Relaxed structures: Ti5Te4

In Ti5Te4, one Ti atom in 15 (7-fold site) was replaced by Li or Co. All runs used one cell of 27 atoms, in which the atoms and the lattice relaxed.

Ti5Te4 (I4/m), relaxed in optPBE-vdW (VASP):
{"group": "I4/m", "cell": {"a": 10.253, "c": 3.776}, "sites": [["Te", "8h", 0.0593, 0.7204, 0], ["Ti", "2a", 0, 0, 0], ["Ti", "8h", 0.121, 0.185, 0.5]]}

Ti5Te4 (I4/m), relaxed in HSE06 (our DFT code):
{"group": "I4/m", "cell": {"a": 10.094, "c": 3.707}, "sites": [["Te", "8h", 0.0556, 0.7205, 0], ["Ti", "2a", 0, 0, 0], ["Ti", "8h", 0.1271, 0.1881, 0.5]]}

Li substituting for Ti (7-fold site) in Ti5Te4 (I4/m), 1 in 15, relaxed in r2SCAN (our DFT code):
27
Lattice="5.1652 5.0427 -5.6942 5.1652 5.0427 5.6942 5.1713 -5.0494 -5.6942" pbc="T T T"
Ti 10.359 0.016 -11.306
Te 7.465 -0.588 -7.592
Ti 10.301 -0.031 -7.592
Te 9.671 2.809 -7.592
Ti 8.388 1.273 -5.656
Te 5.802 2.272 -5.654
Te 12.735 4.382 -5.673
Ti 11.459 1.843 -5.65
Ti 10.358 0.016 -3.879
Ti 6.294 -3.2 -3.84
Te 7.569 -0.66 -3.818
Te 9.712 2.838 -3.776
Ti 7.132 3.78 -3.773
Ti 13.553 6.316 -3.834
Ti 3.97 3.167 -3.677
Ti 1.909 -1.226 -1.898
Ti 8.457 1.203 -1.898
Ti 11.541 1.852 -1.898
Te 5.839 2.173 -1.898
Te 7.926 5.663 -1.898
Li 9.133 8.167 -1.898
Ti 3.97 3.167 -0.119
Te 2.838 0.624 -0.003
Te 9.712 2.838 -0.02
Ti 7.132 3.78 -0.023
Te 5.802 2.272 1.858
Te 8.004 5.667 1.901

Li substituting for Ti (7-fold site) in Ti5Te4 (I4/m), 1 in 15, relaxed in PBEsol (our DFT code):
27
Lattice="5.0791 5.0153 -5.5488 5.0791 5.0153 5.5488 5.0692 -5.0058 -5.5488" pbc="T T T"
Ti 10.166 0.029 -11.019
Te 7.282 -0.533 -7.398
Ti 10.123 -0.011 -7.398
Te 9.547 2.827 -7.398
Ti 8.234 1.291 -5.523
Ti 11.334 1.872 -5.515
Te 5.649 2.239 -5.513
Te 12.456 4.418 -5.531
Ti 10.166 0.029 -3.778
Ti 6.255 -3.144 -3.733
Te 7.377 -0.598 -3.717
Te 9.578 2.849 -3.683
Ti 7.004 3.74 -3.678
Ti 13.313 6.307 -3.725
Ti 3.832 3.131 -3.592
Ti 1.879 -1.249 -1.85
Ti 8.29 1.242 -1.85
Ti 11.405 1.876 -1.85
Te 5.69 2.145 -1.85
Te 7.861 5.599 -1.85
Li 8.924 8.144 -1.85
Ti 3.832 3.131 -0.107
Te 2.832 0.574 0.001
Te 9.578 2.849 -0.016
Ti 7.004 3.74 -0.021
Te 5.649 2.239 1.814
Te 7.912 5.59 1.849

Li substituting for Ti (7-fold site) in Ti5Te4 (I4/m), 1 in 15, relaxed in optPBE-vdW (VASP):
27
Lattice="5.193 5.0705 -5.7172 5.193 5.0705 5.7172 5.1986 -5.0767 -5.7172" pbc="T T T"
Ti 10.414 0.017 -11.368
Te 7.486 -0.57 -7.623
Ti 10.361 -0.029 -7.623
Te 9.73 2.844 -7.623
Ti 8.443 1.284 -5.67
Ti 11.523 1.837 -5.676
Te 5.814 2.262 -5.679
Te 12.787 4.41 -5.698
Ti 6.33 -3.233 -3.853
Ti 10.414 0.017 -3.878
Ti 13.636 6.355 -3.859
Te 7.594 -0.66 -3.83
Te 9.778 2.879 -3.789
Ti 7.158 3.796 -3.792
Ti 3.986 3.197 -3.684
Ti 1.905 -1.237 -1.906
Ti 8.513 1.212 -1.906
Ti 11.619 1.861 -1.906
Te 5.863 2.163 -1.906
Te 7.994 5.689 -1.906
Li 9.17 8.218 -1.906
Ti 3.986 3.197 -0.127
Te 2.873 0.617 -0.002
Te 9.778 2.879 -0.023
Ti 7.158 3.796 -0.019
Te 5.814 2.262 1.868
Te 8.066 5.687 1.908

Li substituting for Ti (7-fold site) in Ti5Te4 (I4/m), 1 in 15, relaxed in HSE06 (our DFT code):
27
Lattice="5.1198 4.9993 -5.6275 5.1198 4.9993 5.6275 5.1202 -5.0002 -5.6275" pbc="T T T"
Ti 10.273 0.033 -11.109
Te 7.355 -0.533 -7.503
Ti 10.191 -0.043 -7.503
Te 9.64 2.81 -7.503
Ti 8.285 1.336 -5.609
Ti 11.398 1.847 -5.555
Te 5.694 2.241 -5.576
Te 12.611 4.385 -5.59
Ti 10.273 0.033 -3.898
Ti 6.278 -3.152 -3.825
Te 7.491 -0.614 -3.789
Ti 13.405 6.336 -3.77
Te 9.657 2.831 -3.728
Ti 7.083 3.696 -3.728
Ti 3.867 3.11 -3.61
Ti 1.898 -1.289 -1.876
Ti 8.376 1.228 -1.876
Ti 11.5 1.861 -1.876
Te 5.76 2.13 -1.876
Te 7.867 5.593 -1.876
Li 9.033 8.127 -1.876
Ti 3.867 3.11 -0.141
Te 2.84 0.568 -0.013
Te 9.657 2.831 -0.024
Ti 7.083 3.696 -0.023
Te 5.694 2.241 1.824
Te 7.96 5.567 1.889

Co substituting for Ti (7-fold site) in Ti5Te4 (I4/m), 1 in 15, relaxed in r2SCAN (our DFT code):
27
Lattice="5.1657 5.0974 -5.6748 5.1657 5.0974 5.6748 5.1569 -5.0887 -5.6748" pbc="T T T"
Te 7.342 -0.654 -7.566
Te 9.613 2.79 -7.566
Ti 8.26 1.229 -5.679
Ti 11.485 1.876 -5.699
Te 5.708 2.3 -5.658
Te 12.776 4.367 -5.687
Ti 5.186 5.113 -5.338
Ti 6.319 -3.221 -3.759
Te 7.61 -0.731 -3.771
Te 9.675 2.808 -3.827
Ti 7.107 3.775 -3.768
Ti 13.425 6.327 -3.779
Ti 3.916 3.139 -3.603
Ti 1.85 -1.175 -1.892
Ti 8.48 1.204 -1.892
Ti 11.459 1.756 -1.892
Te 5.839 2.144 -1.892
Ti 5.088 5.02 -1.892
Te 7.93 5.685 -1.892
Ti 3.916 3.139 -0.18
Te 2.822 0.602 0.025
Te 9.675 2.808 0.044
Ti 7.107 3.775 -0.015
Ti 5.186 5.113 1.555
Te 5.708 2.3 1.875
Te 7.988 5.7 1.867
Co 4.72 4.278 3.783

Co substituting for Ti (7-fold site) in Ti5Te4 (I4/m), 1 in 15, relaxed in PBEsol (our DFT code):
27
Lattice="5.0899 5.0396 -5.5333 5.0899 5.0396 5.5333 5.0734 -5.0231 -5.5333" pbc="T T T"
Te 7.179 -0.606 -7.378
Te 9.535 2.81 -7.378
Ti 8.128 1.259 -5.57
Ti 11.371 1.877 -5.55
Te 12.548 4.364 -5.556
Te 5.56 2.249 -5.525
Ti 5.109 5.055 -5.22
Ti 6.281 -3.163 -3.672
Te 7.458 -0.676 -3.666
Te 9.565 2.811 -3.734
Ti 6.999 3.704 -3.666
Ti 13.218 6.298 -3.652
Ti 3.796 3.094 -3.524
Ti 1.859 -1.244 -1.844
Ti 8.311 1.247 -1.844
Ti 11.334 1.76 -1.844
Te 5.696 2.094 -1.844
Ti 5.025 4.972 -1.844
Te 7.879 5.602 -1.844
Ti 3.796 3.094 -0.165
Te 2.82 0.546 0.022
Te 9.565 2.811 0.045
Ti 6.999 3.704 -0.023
Ti 5.109 5.055 1.531
Te 5.56 2.249 1.836
Te 7.91 5.586 1.823
Co 4.611 4.2 3.689

Co substituting for Ti (7-fold site) in Ti5Te4 (I4/m), 1 in 15, relaxed in optPBE-vdW (VASP):
27
Lattice="5.1978 5.1134 -5.6989 5.1978 5.1134 5.6989 5.1953 -5.1111 -5.6989" pbc="T T T"
Te 7.378 -0.649 -7.599
Te 9.702 2.826 -7.599
Ti 8.33 1.242 -5.711
Ti 11.57 1.869 -5.721
Te 5.733 2.276 -5.679
Te 12.84 4.387 -5.706
Ti 5.214 5.125 -5.354
Ti 6.373 -3.245 -3.778
Te 7.642 -0.726 -3.792
Te 9.753 2.838 -3.838
Ti 7.141 3.775 -3.772
Ti 13.528 6.355 -3.787
Ti 3.936 3.158 -3.619
Ti 1.869 -1.218 -1.9
Ti 8.53 1.22 -1.9
Ti 11.538 1.744 -1.9
Te 5.857 2.118 -1.9
Ti 5.129 5.04 -1.9
Te 8.009 5.708 -1.9
Ti 3.936 3.158 -0.181
Te 2.853 0.584 0.022
Te 9.753 2.838 0.039
Ti 7.141 3.775 -0.027
Ti 5.214 5.125 1.555
Te 5.733 2.276 1.88
Te 8.051 5.698 1.878
Co 4.734 4.318 3.799

Co substituting for Ti (7-fold site) in Ti5Te4 (I4/m), 1 in 15, relaxed in HSE06 (our DFT code):
27
Lattice="5.1109 5.0717 -5.6029 5.1109 5.0717 5.6029 5.0846 -5.0452 -5.6029" pbc="T T T"
Te 7.202 -0.574 -7.471
Te 9.523 2.795 -7.471
Ti 8.134 1.289 -5.589
Ti 11.377 1.879 -5.618
Te 5.587 2.285 -5.585
Te 12.618 4.385 -5.623
Ti 5.146 5.098 -5.271
Te 9.602 2.822 -3.778
Ti 6.266 -3.193 -3.72
Te 7.507 -0.686 -3.715
Ti 7.045 3.708 -3.734
Ti 13.245 6.361 -3.749
Ti 3.805 3.112 -3.529
Ti 1.818 -1.187 -1.868
Ti 8.37 1.261 -1.868
Ti 11.422 1.82 -1.868
Te 5.748 2.124 -1.868
Ti 5.02 4.978 -1.868
Te 7.861 5.618 -1.868
Ti 3.805 3.112 -0.206
Te 2.827 0.564 0.023
Te 9.602 2.822 0.043
Ti 7.045 3.708 -0.001
Ti 5.146 5.098 1.535
Te 5.587 2.285 1.849
Te 7.938 5.636 1.844
Co 4.648 4.2 3.735
